Li2LaAgI6 (P-3m1)

This crystal was built from Cs2LaAgI6 (P-3m1) by replacing Cs by Li.

r2SCAN: meta-GGA DFT (our DFT code), gave the structure
HSE06: hybrid DFT (our DFT code), relaxed for itself
PBEsol: plane-wave DFT (our DFT code), relaxed for itself

Computing times, on virtual CPUs of a shared AMD EPYC server
Method | k-points | One run
r2SCAN (our DFT code) | 4×4×4 | 68 s on 1 CPU
PBEsol (our DFT code) | 4×4×4 | 33 s on 1 CPU
DSH (our DFT code) | 2×2×2 | 72 s on 2 CPUs
HSE06 (our DFT code) | 2×2×2 | 33 s on 2 CPUs
One run is the wall time to compute the 10-atom cell from scratch, at fixed geometry with those k-points, plus any analysis of its bands, orbitals and charges, which differs between methods. One run of DSH (our DFT code) leaves out the run for its permittivity. Semilocal runs correct the energies, forces and stresses of HSE06 (our DFT code) for a coarse k-mesh, and a single run's time leaves them out.

An atom moved by 3.9 Å as the cell relaxed, so its bonds may not be those that it was built with. A machine-learned potential finds that this structure, once disturbed, distorts and gains at least 69 meV per atom. Spin-orbit coupling is left out of the properties listed below, though the crystal holds I. The formation energy's elemental references include the I2 molecule. The HSE06 k-mesh is coarse, which can put its gap about 0.05 eV off.

Property | Method and value
Band gap (eV) | r2SCAN gives 3.16, HSE06 gives 3.99, PBEsol gives 2.75
Formation energy (eV/atom) | r2SCAN gives −1.346, HSE06 gives −1.296, PBEsol gives −1.189
Volume per atom (Å³) | r2SCAN gives 53.03, HSE06 gives 53.30, PBEsol gives 50.58
Harmonic-mean electron mass (m_e) | r2SCAN gives 3.945, PBEsol gives 2.480
Long-wavelength refractive index | r2SCAN gives 1.69, PBEsol gives 1.77

In r2SCAN the gap is indirect; the valence edge is mainly I p; the conduction edge is mainly La f. VdW-DF3-opt1 in the program Quantum ESPRESSO disagrees on the harmonic-mean electron mass, giving 0.693 m_e. The hybrid DSH in our DFT code disagrees on the band gap, giving 5.55 eV.

At 0 K, r2SCAN finds a vibration that is very soft or unstable.

The crystal is trigonal, P-3m1 (No. 164), with a = 8.919 Å, c = 7.697 Å. Its sites are Ag 1a (0, 0, 0); I 6i (0.3191, 0.1595, 0.241); Li 2d (2/3, 1/3, 0.273); La 1b (0, 0, 1/2).